Relaxed structures: CaSiO3

The amount of Pd in CaSiO3 was varied, by putting it in place of one Ca atom in cells of 40 and 20 atoms. In each cell the atoms and the lattice relaxed.

Pd substituting for Ca in CaSiO3 (Pm-3m), 12.5% Pd, spin-polarized, relaxed in r2SCAN (VASP) (doubtful: the cells may differ in a second way, such as a distortion that only some of them made, so their differences needn't come from the stated change):
{"group": "Pm-3m", "cell": {"a": 7.151}, "sites": [["Ca", "1b", 0.5, 0.5, 0.5], ["Ca", "3c", 0, 0.5, 0.5], ["Ca", "3d", 0, 0, 0.5], ["O", "12i", 0, 0.2515, 0.2515], ["O", "12j", 0.2501, 0.2501, 0.5], ["Pd", "1a", 0, 0, 0], ["Si", "8g", 0.2496, 0.2496, 0.2496]]}

Pd substituting for Ca in CaSiO3 (Pm-3m), 12.5% Pd, spin-polarized, relaxed in PBEsol (Quantum ESPRESSO) (doubtful: the cells may differ in a second way, such as a distortion that only some of them made, so their differences needn't come from the stated change):
{"group": "Pm-3m", "cell": {"a": 7.145}, "sites": [["Ca", "1b", 0.5, 0.5, 0.5], ["Ca", "3c", 0, 0.5, 0.5], ["Ca", "3d", 0, 0, 0.5], ["O", "12i", 0, 0.252, 0.252], ["O", "12j", 0.2502, 0.2502, 0.5], ["Pd", "1a", 0, 0, 0], ["Si", "8g", 0.2496, 0.2496, 0.2496]]}

Pd substituting for Ca in CaSiO3 (Pm-3m), 25% Pd, spin-polarized, relaxed in r2SCAN (VASP) (doubtful: the cells may differ in a second way, such as a distortion that only some of them made, so their differences needn't come from the stated change):
{"group": "R3m", "cell": {"a": 10.148, "c": 6.202}, "sites": [["Ca", "9b", 0.0015, 0.5008, 0.999], ["O", "9b", 0.0841, 0.1682, 0.6588], ["O", "9b", 0.1653, 0.0827, 0.3275], ["O", "18c", 0.0002, 0.2535, 0.996], ["Pd", "3a", 0, 0, 0.0651], ["Si", "3a", 0, 0, 0.5162], ["Si", "9b", 0.0045, 0.5022, 0.4955]]}

Pd substituting for Ca in CaSiO3 (Pm-3m), 25% Pd, spin-polarized, relaxed in PBEsol (Quantum ESPRESSO) (doubtful: the cells may differ in a second way, such as a distortion that only some of them made, so their differences needn't come from the stated change):
{"group": "R3m", "cell": {"a": 10.142, "c": 6.204}, "sites": [["Ca", "9b", 0.0023, 0.5012, 0.9999], ["O", "9b", 0.0844, 0.1687, 0.6574], ["O", "9b", 0.1654, 0.0827, 0.3276], ["O", "18c", 0.0003, 0.2541, 0.996], ["Pd", "3a", 0, 0, 0.0676], ["Si", "3a", 0, 0, 0.5161], ["Si", "9b", 0.0045, 0.5023, 0.4953]]}

Pd substituting for Ca in CaSiO3 (Pm-3m), 25% Pd, spin-polarized, relaxed in LDA (SIESTA) (doubtful: the cells may differ in a second way, such as a distortion that only some of them made, so their differences needn't come from the stated change):
{"group": "R3m", "cell": {"a": 10.068, "c": 6.158}, "sites": [["Ca", "9b", 0.0021, 0.5011, 0.9999], ["O", "9b", 0.0844, 0.1688, 0.6574], ["O", "9b", 0.1648, 0.0824, 0.3268], ["O", "18c", 0.0004, 0.2542, 0.9967], ["Pd", "3a", 0, 0, 0.0652], ["Si", "3a", 0, 0, 0.5152], ["Si", "9b", 0.0043, 0.5021, 0.4958]]}
